Relaxed structures: WCl3Br

In WCl3Br, a fraction x of the W atoms was replaced by Mo. Every composition used one cell of 10 atoms with 2 of these sites, and the atoms and the lattice relaxed.

WCl3Br (Immm), relaxed in r2SCAN+rVV10:
{"group": "Immm", "cell": {"a": 6.599, "b": 7.995, "c": 9.205}, "sites": [["Br", "4i", 0, 0, 0.1909], ["Cl", "4j", 0, 0.5, 0.286], ["Cl", "8n", 0.2353, 0.2149, 0.5], ["W", "4e", 0.1983, 0.5, 0.5]]}

WCl3Br (Immm), relaxed in rVV10:
{"group": "Immm", "cell": {"a": 6.698, "b": 8.025, "c": 9.137}, "sites": [["Br", "4i", 0, 0, 0.1958], ["Cl", "4j", 0, 0.5, 0.2817], ["Cl", "8n", 0.2358, 0.2122, 0.5], ["W", "4e", 0.1997, 0.5, 0.5]]}

MoWCl6Br2 (Imm2), relaxed in r2SCAN+rVV10:
{"group": "Imm2", "cell": {"a": 7.989, "b": 9.176, "c": 6.618}, "sites": [["Br", "4d", 0, 0.1911, 0.9985], ["Cl", "4c", 0.214, 0.5, 0.7651], ["Cl", "4c", 0.2157, 0.5, 0.2338], ["Cl", "4d", 0, 0.2139, 0.5032], ["Mo", "2a", 0, 0, 0.3004], ["W", "2a", 0, 0, 0.6984]]}

MoWCl6Br2 (Imm2), relaxed in rVV10:
{"group": "Imm2", "cell": {"a": 8.012, "b": 9.086, "c": 6.725}, "sites": [["Br", "4d", 0, 0.1963, 0.9986], ["Cl", "4c", 0.2111, 0.5, 0.7642], ["Cl", "4c", 0.2127, 0.5, 0.2344], ["Cl", "4d", 0, 0.2182, 0.5033], ["Mo", "2a", 0, 0, 0.2984], ["W", "2a", 0, 0, 0.7005]]}

MoCl3Br (Immm), relaxed in rVV10:
{"group": "Immm", "cell": {"a": 6.745, "b": 7.995, "c": 9.043}, "sites": [["Br", "4i", 0, 0, 0.1969], ["Cl", "4j", 0, 0.5, 0.2819], ["Cl", "8n", 0.2344, 0.2115, 0.5], ["Mo", "4e", 0.2021, 0.5, 0.5]]}
